Magnetic moments of Li2NdMn3 (P6/mmm)

The starting structure is that of ErCo3Ga2 (P6/mmm), with Er replaced by Nd, Co replaced by Mn, and Ga replaced by Li.

Method
VASP relaxed the atoms and the lattice in PBE, with PBE PAW potentials (Li_sv, Mn_pv, Nd_3), a 520 eV cutoff, Gaussian smearing of 0.1 eV and 4×4×6 k-points along the computed cell's own vectors. The spins are collinear and spin–orbit coupling is left out, so no moment has an orbital part. An atom's moment is the part within a sphere round it, so the atoms' moments needn't add up to the cell's. In a test, such moments on V to Ni lay typically 0.2 to 0.4 μB from measured ordered moments. In a test, a search of spin orders like the one below ended with antiparallel spins for three in four known antiferromagnets, and with parallel ones for seven in eight ferromagnets.

Computing times, on virtual CPUs of a shared Intel Xeon server
Method | k-points | Work | Runs | Total CPU time
PBE (VASP) | 4×4×6 | 1 cell of 18 atoms, relaxed | 5 | 11 h
A total includes any relaxation, mostly from another method's geometry, and further runs for band edges, spin states, other properties or references, whose cells and meshes can differ.

The 4f electrons of Nd are frozen in the core, as in Nd³⁺, so no computed moment includes theirs. By Hund's rules the free ion has 3.27 μB, from spin and orbit together, and a crystal's field can lower that. The PBE formation energy is against the pure elements, each relaxed by the same method, and has no fitted corrections. In a test on known compounds, such values lay typically 0.05 eV per atom from measured enthalpies, and over 0.18 in one case of ten.

Structure
The crystal is hexagonal (P6/mmm). Its 18-atom cell in fractional coordinates:
a, b, c = 8.983, 8.983, 4.562 Å; α, β, γ = 90°, 90°, 120°
Li 0.6945 0.6945 0.5
Li 0.3055 0 0.5
Li 0 0.3055 0.5
Li 0.3055 0.3055 0.5
Li 0.6945 0 0.5
Li 0 0.6945 0.5
Mn 0.5 0.5 0
Mn 0.5 0 0
Mn 0 0.5 0
Mn 0.8089 0.1911 0
Mn 0.8089 0.6179 0
Mn 0.3821 0.1911 0
Mn 0.1911 0.8089 0
Mn 0.6179 0.8089 0
Mn 0.1911 0.3821 0
Nd 0 0 0
Nd 0.6667 0.3333 0.5
Nd 0.3333 0.6667 0.5

Spin moments in μB, without the 4f electrons of Nd, in the same order of atoms:
PBE: −0.01 −0.01 −0.01 −0.01 −0.01 −0.01 −2.77 −2.77 −2.77 3.14 3.14 3.14 3.14 3.14 3.14 −0.30 −0.07 −0.07

Results
Net spin moment of the 18-atom cell, without the 4f electrons of Nd: PBE gives 9.74 μB
Formation energy: PBE gives 0.292 eV/atom
Volume: PBE gives 17.71 Å³ per atom

In PBE the state given has antiparallel spins that don't cancel, and no gap or one of under 0.1 eV. Its spins started with sizes of 4 μB on Mn. The crystal was first relaxed from a start with parallel spins, and two other patterns of signs were then tried at that geometry. The first state is the one given. The nearest other had antiparallel spins that don't cancel, with a net moment of 11.48 μB for this cell, and lay 129 meV per atom of Mn above it. An order that wasn't tried may lie lower. The relaxation kept the symmetry of the atoms and their starting spins. Any distortions of under 0.02 Å were then averaged out.

As the formation energy is positive, the crystal is unstable against its elements in this method.